Relaxed structures: CoGa

In CoGa, one Co atom in 16 was replaced by Fe or Ir. All runs used one cell of 32 atoms, in which the atoms and the lattice relaxed.

Fe substituting for Co in CoGa (Pm-3m), 1 in 16, relaxed in PBEsol:
{"group": "Fm-3m", "cell": {"a": 11.359}, "sites": [["Co", "4b", 0, 0, 0.5], ["Co", "8c", 0.25, 0.25, 0.25], ["Co", "24d", 0, 0.25, 0.25], ["Co", "24e", 0, 0, 0.2512], ["Fe", "4a", 0, 0, 0], ["Ga", "32f", 0.1246, 0.1246, 0.1246], ["Ga", "32f", 0.1252, 0.1252, 0.3748]]}

Ir substituting for Co in CoGa (Pm-3m), 1 in 16, spin-polarized, relaxed in PBEsol:
{"group": "Fm-3m", "cell": {"a": 11.417}, "sites": [["Co", "4b", 0, 0, 0.5], ["Co", "8c", 0.25, 0.25, 0.25], ["Co", "24d", 0, 0.25, 0.25], ["Co", "24e", 0, 0, 0.2503], ["Ga", "32f", 0.1246, 0.1246, 0.3754], ["Ga", "32f", 0.1281, 0.1281, 0.1281], ["Ir", "4a", 0, 0, 0]]}
